Relaxed structures: BaZrN2

The crystal structure of BaZrN2 was changed from P4/nmm to R-3m or I-42d. The composition was held, and the atoms and the lattice relaxed within each structure's symmetry.

BaZrN2 (P4/nmm), relaxed in PBEsol (Quantum ESPRESSO):
{"group": "P4/nmm", "origin": 2, "cell": {"a": 4.14, "c": 8.337}, "sites": [["Ba", "2c", 0.25, 0.25, 0.6528], ["N", "2a", 0.25, 0.75, 0], ["N", "2c", 0.25, 0.25, 0.3255], ["Zr", "2c", 0.25, 0.25, 0.0872]]}
